Relaxed structures: RuFeAl2

In RuFeAl2, one Al atom in 16 was replaced by Si, Ge or Pb. All runs used one cell of 32 atoms, in which the atoms and the lattice relaxed.

RuFeAl2 (Fm-3m), spin-polarized, relaxed in r2SCAN (VASP):
{"group": "Fm-3m", "cell": {"a": 5.871}, "sites": [["Al", "8c", 0.25, 0.25, 0.25], ["Fe", "4a", 0, 0, 0], ["Ru", "4b", 0, 0, 0.5]]}

Si substituting for Al in RuFeAl2 (Fm-3m), 1 in 16, spin-polarized, relaxed in r2SCAN (VASP) (doubtful):
{"group": "F-43m", "cell": {"a": 11.761}, "sites": [["Al", "4b", 0, 0, 0.5], ["Al", "4c", 0.25, 0.25, 0.25], ["Al", "4d", 0.25, 0.25, 0.75], ["Al", "24f", 0, 0, 0.2615], ["Al", "24g", 0.0089, 0.25, 0.75], ["Fe", "16e", 0.1218, 0.1218, 0.1218], ["Fe", "16e", 0.1256, 0.1256, 0.6256], ["Ru", "16e", 0.119, 0.119, 0.881], ["Ru", "16e", 0.1285, 0.1285, 0.3715], ["Si", "4a", 0, 0, 0]]}

Si substituting for Al in RuFeAl2 (Fm-3m), 1 in 16, spin-polarized, relaxed in PBEsol (VASP):
{"group": "F-43m", "cell": {"a": 11.668}, "sites": [["Al", "4b", 0, 0, 0.5], ["Al", "4c", 0.25, 0.25, 0.25], ["Al", "4d", 0.25, 0.25, 0.75], ["Al", "24f", 0, 0, 0.2557], ["Al", "24g", 0.003, 0.25, 0.75], ["Fe", "16e", 0.122, 0.122, 0.122], ["Fe", "16e", 0.1257, 0.1257, 0.6257], ["Ru", "16e", 0.1204, 0.1204, 0.8796], ["Ru", "16e", 0.1268, 0.1268, 0.3732], ["Si", "4a", 0, 0, 0]]}

Ge substituting for Al in RuFeAl2 (Fm-3m), 1 in 16, spin-polarized, relaxed in r2SCAN (VASP) (doubtful):
{"group": "F-43m", "cell": {"a": 11.787}, "sites": [["Al", "4b", 0, 0, 0.5], ["Al", "4c", 0.25, 0.25, 0.25], ["Al", "4d", 0.25, 0.25, 0.75], ["Al", "24f", 0, 0, 0.262], ["Al", "24g", 0.0093, 0.25, 0.75], ["Fe", "16e", 0.1239, 0.1239, 0.1239], ["Fe", "16e", 0.1255, 0.1255, 0.6255], ["Ge", "4a", 0, 0, 0], ["Ru", "16e", 0.1204, 0.1204, 0.8796], ["Ru", "16e", 0.1285, 0.1285, 0.3715]]}

Ge substituting for Al in RuFeAl2 (Fm-3m), 1 in 16, spin-polarized, relaxed in PBEsol (VASP):
{"group": "F-43m", "cell": {"a": 11.689}, "sites": [["Al", "4b", 0, 0, 0.5], ["Al", "4c", 0.25, 0.25, 0.25], ["Al", "4d", 0.25, 0.25, 0.75], ["Al", "24f", 0, 0, 0.2553], ["Al", "24g", 0.0021, 0.25, 0.75], ["Fe", "16e", 0.1234, 0.1234, 0.1234], ["Fe", "16e", 0.1257, 0.1257, 0.6257], ["Ge", "4a", 0, 0, 0], ["Ru", "16e", 0.1224, 0.1224, 0.8776], ["Ru", "16e", 0.1264, 0.1264, 0.3736]]}

Pb substituting for Al in RuFeAl2 (Fm-3m), 1 in 16, spin-polarized, relaxed in r2SCAN (VASP):
{"group": "F-43m", "cell": {"a": 11.889}, "sites": [["Al", "4b", 0, 0, 0.5], ["Al", "4c", 0.25, 0.25, 0.25], ["Al", "4d", 0.25, 0.25, 0.75], ["Al", "24f", 0, 0, 0.2549], ["Al", "24g", 0.0003, 0.25, 0.25], ["Fe", "16e", 0.1257, 0.1257, 0.6257], ["Fe", "16e", 0.1276, 0.1276, 0.1276], ["Pb", "4a", 0, 0, 0], ["Ru", "16e", 0.1253, 0.1253, 0.3747], ["Ru", "16e", 0.1283, 0.1283, 0.8717]]}

Pb substituting for Al in RuFeAl2 (Fm-3m), 1 in 16, spin-polarized, relaxed in PBEsol (VASP):
{"group": "F-43m", "cell": {"a": 11.782}, "sites": [["Al", "4b", 0, 0, 0.5], ["Al", "4c", 0.25, 0.25, 0.25], ["Al", "4d", 0.25, 0.25, 0.75], ["Al", "24f", 0, 0, 0.253], ["Al", "24g", 0.0027, 0.25, 0.25], ["Fe", "16e", 0.1258, 0.1258, 0.6258], ["Fe", "16e", 0.1273, 0.1273, 0.1273], ["Pb", "4a", 0, 0, 0], ["Ru", "16e", 0.1242, 0.1242, 0.3758], ["Ru", "16e", 0.1293, 0.1293, 0.8707]]}
